Relaxed structures: NaSr2RuO6

One point defect at a time was put into NaSr2RuO6: O vacancy (site 2 of 3); Na-on-Sr antisite; Ru vacancy. The perfect cell has 40 atoms. Its lattice was held, and the atoms relaxed.

A neutral O vacancy (site 2 of 3) in NaSr2RuO6 (P21/c), 40-atom cell, spin-polarized, relaxed in r2SCAN:
39
Lattice="5.6476 5.8518 -0.0021 -5.6476 5.8518 0.0021 -5.6333 0 8.0376" pbc="T T T"
Ru -2.823 3.044 0.004
Ru 2.852 3.032 0.023
Na -5.611 5.873 0.015
Na -0.024 5.918 0.001
O -1.82 4.586 0.079
O 3.722 4.613 0.077
O -1.289 1.879 0.18
O -1.166 7.944 0.159
O -3.355 8.152 1.574
O -2.95 3.094 1.936
Sr -0.085 3.145 2.015
Sr 2.983 6.293 1.983
O -5.257 5.74 2.142
Sr 0.163 8.927 2.055
O -0.004 5.638 2.218
Sr -2.713 5.772 2.322
O -1.528 10.577 3.649
O -6.651 7.381 3.76
O -1.068 7.393 3.793
Na -2.838 8.751 3.827
O 1.61 6.905 3.938
Ru -5.628 5.805 3.985
Ru 0.043 5.872 4.058
Na -2.781 2.907 4.232
O -4.577 4.282 4.225
O 1.057 4.275 4.231
O -1.515 4.775 4.316
O -4.095 6.9 4.294
Sr -8.532 5.513 5.804
O -6.038 5.859 5.82
O 0.065 6.232 5.898
Sr -5.697 2.969 6.027
Sr -5.443 8.445 5.981
Sr -2.567 6.188 6.101
O -2.586 8.778 6.116
O -3.105 2.235 6.482
O -4.369 9.9 7.778
O -4.445 3.95 7.937
O -3.893 7.323 7.987

A neutral O vacancy (site 2 of 3) in NaSr2RuO6 (P21/c), 40-atom cell, spin-polarized, relaxed in PBEsol:
39
Lattice="5.6133 5.8509 -0.0011 -5.6133 5.8509 0.0011 -5.5977 0 7.9929" pbc="T T T"
Ru 2.838 3.037 0.025
O -1.878 4.639 0.046
Na -5.535 5.889 0.016
Na -0.026 5.915 0.007
O 3.678 4.627 0.077
O -1.251 1.92 0.163
O -1.147 7.975 0.153
O -3.33 8.128 1.564
O -2.911 3.105 1.915
Sr -0.079 3.16 2.004
Sr 3.063 6.334 1.958
O -5.224 5.713 2.134
Sr 0.193 8.9 2.071
O -0.097 5.607 2.191
Sr -2.704 5.75 2.332
O -1.551 10.601 3.636
O -6.58 7.406 3.723
O 1.604 6.876 3.823
O -1.063 7.404 3.81
Na -2.829 8.753 3.791
Ru -5.594 5.785 3.976
Ru 0.032 5.873 4.03
Na -2.755 2.9 4.219
O -4.574 4.226 4.205
O 1.034 4.273 4.23
O -1.525 4.793 4.323
O -4.043 6.853 4.293
Sr -8.5 5.52 5.746
O -6.017 5.855 5.797
O 0.105 6.265 5.877
Sr -5.391 8.416 5.929
Sr -5.663 2.963 6.007
Sr -2.49 6.223 6.078
O -2.583 8.789 6.077
O -3.085 2.225 6.449
O -4.4 9.85 7.74
O -4.431 3.92 7.906
O -3.842 7.299 7.948
Ru -8.419 3.057 7.986

A neutral Na-on-Sr antisite in NaSr2RuO6 (P21/c), 40-atom cell, spin-polarized, relaxed in r2SCAN:
40
Lattice="5.6476 5.8518 -0.0021 -5.6476 5.8518 0.0021 -5.6333 0 8.0376" pbc="T T T"
Na 0.009 0.029 0.005
Ru -2.795 2.939 0.027
Na -0.002 5.801 0.033
O -1.277 1.936 0.32
O -1.887 4.533 0.306
O -1.316 7.707 0.319
O 3.834 4.495 0.352
O -3.264 2.805 1.824
O -3.303 8.68 1.767
Na -0.046 3.204 2.009
Sr -2.755 6.182 2.028
Sr 2.877 6.164 2.019
Sr -0.062 9.102 1.977
O 0.433 5.622 2.236
O -5.184 5.682 2.196
O -0.977 7.409 3.628
O -7.183 4.777 3.705
O -6.616 7.372 3.655
O -1.561 4.848 3.785
Na -2.774 2.93 4.013
Ru 0 5.82 4.015
Ru -5.643 5.853 4.005
Na -2.859 8.782 3.992
O -4.101 6.898 4.328
O 1.54 6.901 4.282
O -4.642 4.296 4.353
O 0.986 4.315 4.476
O -6.068 5.945 5.84
O -0.426 6.052 5.838
Sr -5.597 2.64 6.003
Sr -8.537 5.535 6.016
Sr -2.862 5.552 6.022
Sr -5.527 8.403 6.095
O -2.304 3.056 6.228
O -2.416 8.87 6.222
O -4.289 4.021 7.624
O -9.463 7.249 7.639
O -3.795 7.204 7.744
O -4.348 9.816 7.752
Ru -2.83 2.946 8.032

A neutral Na-on-Sr antisite in NaSr2RuO6 (P21/c), 40-atom cell, spin-polarized, relaxed in PBEsol (doubtful):
40
Lattice="5.6133 5.8509 -0.0011 -5.6133 5.8509 0.0011 -5.5977 0 7.9929" pbc="T T T"
Na 0.007 0.034 0.008
Ru -2.789 2.94 0.021
Na -0.001 5.788 0.036
O -1.258 1.957 0.319
O -1.909 4.548 0.325
O -1.288 7.714 0.323
O 3.798 4.5 0.389
O -3.275 2.78 1.813
O -3.299 8.647 1.758
Na -0.041 3.198 2.01
Sr -2.726 6.208 2.021
Sr 2.861 6.191 2.013
Sr -0.066 9.118 1.964
O 0.459 5.605 2.229
O -5.123 5.67 2.188
O -6.575 7.372 3.615
O -0.956 7.422 3.586
O -7.145 4.786 3.665
O -1.568 4.871 3.759
Na -2.752 2.932 3.989
Ru -5.609 5.843 3.984
Ru 0.001 5.829 3.999
Na -2.846 8.785 3.965
O -4.072 6.883 4.316
O 1.544 6.893 4.28
O -4.623 4.278 4.354
O 0.964 4.312 4.483
O -6.057 5.953 5.806
O -0.45 6.075 5.813
Sr -5.563 2.623 5.977
Sr -8.495 5.514 5.984
Sr -2.845 5.522 5.98
Sr -5.479 8.377 6.053
O -2.245 3.082 6.189
O -2.385 8.903 6.177
O -4.262 4.006 7.563
O -9.388 7.246 7.565
O -3.753 7.191 7.666
O -4.352 9.795 7.697
Ru -2.797 2.943 7.981

A neutral Ru vacancy in NaSr2RuO6 (P21/c), 40-atom cell, spin-polarized, relaxed in r2SCAN:
{"group": "P-1", "cell": {"a": 8.133, "b": 8.133, "c": 9.815, "alpha": 113.5, "beta": 113.5, "gamma": 92.03}, "sites": [["Na", "1a", 0, 0, 0], ["Na", "1e", 0.5, 0.5, 0], ["Na", "2i", 0.2237, 0.7283, 0.4639], ["O", "2i", 0.0007, 0.5722, 0.2054], ["O", "2i", 0.0251, 0.1765, 0.4749], ["O", "2i", 0.0443, 0.7465, 0.0432], ["O", "2i", 0.1651, 0.1757, 0.2728], ["O", "2i", 0.2204, 0.481, 0.5364], ["O", "2i", 0.2528, 0.5139, 0.0917], ["O", "2i", 0.261, 0.0242, 0.9937], ["O", "2i", 0.2898, 0.0057, 0.4591], ["O", "2i", 0.3566, 0.3135, 0.7264], ["O", "2i", 0.3597, 0.9056, 0.7423], ["O", "2i", 0.4418, 0.7353, 0.9591], ["O", "2i", 0.4942, 0.3182, 0.5267], ["Ru", "1c", 0, 0.5, 0], ["Ru", "2i", 0.2622, 0.2434, 0.5006], ["Sr", "2i", 0.121, 0.6859, 0.7513], ["Sr", "2i", 0.1369, 0.1366, 0.7671], ["Sr", "2i", 0.3891, 0.8721, 0.2198], ["Sr", "2i", 0.4294, 0.3375, 0.2481]]}

A neutral Ru vacancy in NaSr2RuO6 (P21/c), 40-atom cell, spin-polarized, relaxed in PBEsol:
{"group": "P-1", "cell": {"a": 8.108, "b": 8.108, "c": 9.758, "alpha": 113.41, "beta": 113.41, "gamma": 92.37}, "sites": [["Na", "1a", 0, 0, 0], ["Na", "1e", 0.5, 0.5, 0], ["Na", "2i", 0.2205, 0.7285, 0.4618], ["O", "2i", 0.0073, 0.4379, 0.7984], ["O", "2i", 0.0258, 0.1751, 0.4715], ["O", "2i", 0.0567, 0.7505, 0.0559], ["O", "2i", 0.166, 0.197, 0.273], ["O", "2i", 0.2217, 0.4891, 0.5428], ["O", "2i", 0.2517, 0.5078, 0.0958], ["O", "2i", 0.2534, 0.0378, 0.976], ["O", "2i", 0.2877, 0.0113, 0.4533], ["O", "2i", 0.3571, 0.3215, 0.7248], ["O", "2i", 0.3576, 0.918, 0.7425], ["O", "2i", 0.4526, 0.7454, 0.9733], ["O", "2i", 0.4968, 0.321, 0.5258], ["Ru", "1c", 0, 0.5, 0], ["Ru", "2i", 0.2611, 0.2511, 0.497], ["Sr", "2i", 0.1365, 0.143, 0.7609], ["Sr", "2i", 0.1372, 0.7024, 0.7635], ["Sr", "2i", 0.4009, 0.8635, 0.2294], ["Sr", "2i", 0.4314, 0.3286, 0.2399]]}
